Relaxed structures: ZrSeTe

The amount of Y in a sheet of ZrSeTe was varied, by putting it in place of one Zr atom in cells of 36, 21 and 12 atoms. In each cell the atoms and the in-plane lattice relaxed.

Y substituting for Zr in a sheet of ZrSeTe, 8.33% Y, relaxed in PBEsol (VASP):
36
Lattice="-11.5189 -6.6504 0 11.5189 -6.6504 0 0 0 16.4265" pbc="T T F"
Se -2.075 -9.886 6.461
Se 2.075 -9.886 6.461
Se 0 -0.18 6.461
Se -7.673 -6.654 6.553
Se 7.673 -6.654 6.553
Se -3.864 -6.632 6.563
Se 0 -6.643 6.553
Se 3.864 -6.632 6.563
Se -1.924 -3.356 6.563
Se 1.924 -3.356 6.563
Se -5.731 -3.313 6.563
Se 5.731 -3.313 6.563
Y 0 -11.084 7.861
Zr -3.844 -11.08 8.011
Zr 3.844 -11.08 8.011
Zr -5.762 -7.757 8.035
Zr -1.926 -7.757 8.011
Zr 1.926 -7.757 8.011
Zr 5.762 -7.757 8.035
Zr -3.84 -4.434 8.047
Zr 0 -4.437 8.035
Zr 3.84 -4.434 8.047
Zr -1.918 -1.114 8.011
Zr 1.918 -1.114 8.011
Te -7.674 -8.869 9.918
Te -3.839 -8.868 9.91
Te 3.839 -8.868 9.91
Te 7.674 -8.869 9.918
Te 0 -8.816 9.889
Te -9.555 -5.568 9.889
Te 9.555 -5.568 9.889
Te -5.755 -5.546 9.918
Te -1.918 -5.537 9.918
Te 1.918 -5.537 9.918
Te 5.755 -5.546 9.918
Te 0 -2.216 9.91

Y substituting for Zr in a sheet of ZrSeTe, 14.3% Y, relaxed in PBEsol (VASP):
21
Lattice="-9.612 -3.3297 0 7.6896 -6.6594 0 0 0 16.4265" pbc="T T F"
Se -3.985 -6.577 6.482
Se 0.142 -6.579 6.482
Se -0.001 -0.163 6.482
Se 3.861 -6.657 6.564
Se -5.777 -3.317 6.564
Se -1.929 -3.345 6.564
Se 1.922 -3.33 6.562
Y -1.922 -7.769 7.903
Zr 1.923 -7.771 8.024
Zr -7.701 -4.444 8.021
Zr -3.844 -4.438 8.024
Zr 0.009 -4.447 8.021
Zr 3.847 -4.428 8.021
Zr -1.924 -1.11 8.024
Te 0.056 -8.905 9.922
Te -5.767 -5.566 9.921
Te 5.717 -5.585 9.922
Te -1.928 -5.488 9.922
Te 1.909 -5.541 9.921
Te -3.845 -2.22 9.916
Te 0.014 -2.212 9.921

Y substituting for Zr in a sheet of ZrSeTe, 25% Y, relaxed in PBEsol (VASP):
12
Lattice="7.7243 0 0 -3.8622 6.6894 0 0 0 16.4265" pbc="T T F"
Se 2.021 3.397 6.509
Se 5.703 3.397 6.509
Se 3.862 6.586 6.509
Se 3.862 0 6.562
Y 0 2.23 7.993
Zr 3.862 2.243 7.996
Zr -1.942 5.568 7.996
Zr 1.942 5.568 7.996
Te 2.012 1.068 9.944
Te 5.712 1.068 9.944
Te 3.862 4.46 9.915
Te 0 4.554 9.944

Y substituting for Zr in a sheet of ZrSeTe, 25% Y, relaxed in SCAN (GPAW):
12
Lattice="7.8607 0 0 -3.9303 6.8075 0 0 0 16.4265" pbc="T T F"
Se 2.052 3.454 6.533
Se 5.809 3.454 6.533
Se 3.93 6.707 6.533
Se 3.93 0 6.578
Y 0 2.269 8.004
Zr 3.93 2.284 7.989
Zr -1.978 5.665 7.989
Zr 1.978 5.665 7.989
Te 2.06 1.08 9.927
Te 5.801 1.08 9.927
Te 3.93 4.538 9.89
Te 0 4.648 9.927
